Monoclinic La4NiTe7 from first principles

This crystal was built from La4NiS7 (C2/m) by replacing S by Te.

How was it computed?
The geometry is from r2SCAN (VASP, 450 eV cutoff) under symmetry constraints. Values from PBEsol (VASP), the machine-learned potential PET-OMat-S and BEEF-vdW (VASP) follow a separate relaxation.

Computing times, on virtual CPUs of a shared Intel Xeon server
Method | k-points | One run
r2SCAN (VASP) | 7×7×7 | not given
PBEsol (VASP) | 7×7×7 | not given
BEEF-vdW (VASP) | 7×7×7 | not given
HSE06 (VASP) | 4×4×4 | not given
PET-OMat-S | n/a | under 1 s on 1 CPU
PBEsol+DMFT (w2dynamics) | 8×8×8 | 23 min on 16 CPUs
One run is the wall time to compute the 12-atom cell from scratch, at fixed geometry with those k-points, plus any analysis of its bands, orbitals and charges, which differs between methods. DMFT's k-points and times are for primitive cells, which can have fewer atoms, and one run covers its bands and all the iterations of its loop.

A machine-learned potential finds that this structure, once disturbed, distorts and gains at least 7 meV per atom. The properties listed below are for a state with no moment on Ni. BEEF-vdW is a GGA with nonlocal correlation for dispersion forces, fitted with surface chemistry in mind. The density of states is a broadened average over interpolated bands, and can be 20% or more from the value at the Fermi level itself.

Where are the atoms?
The crystal is monoclinic (C2/m). Its primitive cell in POSCAR format:
La4NiTe7
1.0
0 -5.097 0
-8.5099 2.5485 -0.0169
-0.8798 2.5485 -9.5907
Te Ni La
7 1 4
Direct
0.5 0 0
0.9525 0.1441 0.761
0.0475 0.8559 0.239
0.7656 0.4035 0.1277
0.2344 0.5965 0.8723
0.6407 0.7394 0.5421
0.3593 0.2606 0.4579
0 0 0
0.7 0.0834 0.3165
0.3 0.9166 0.6835
0.5941 0.4103 0.778
0.4059 0.5897 0.222

What does the calculation predict?
Property | r2SCAN | PBEsol | PET-OMat-S | BEEF-vdW
Formation energy (eV/atom) | −1.434 | −1.183 | −1.229 | −1.218
Volume per atom (Å³) | 34.66 | 32.66 | 34.59 | 35.32
Bulk modulus (GPa) | n/a | n/a | 39 | n/a
Density of states within 0.4 eV of E_F (states/eV per atom) | 0.26 | 0.28 | n/a | 0.36

It has no band gap in r2SCAN, and the states at the Fermi level are mainly Te p and Ni d. Dynamical mean-field theory (PBEsol+DMFT in w2dynamics; U = 8.5 eV and J = 0.93 eV on Ni d; a static U of 2 eV on Te p; no 4f states) describes the paramagnet at 600 K. Such results depend on U and J, and some true Mott insulators stay metals. The paramagnet is a Fermi liquid. It has a mass enhancement of 1.5 and no large unscreened d moment.

What is known of its stability?
At 0 K, PET-OMat-S finds it unstable, with imaginary vibration at the zone centre (down to 51i cm⁻¹).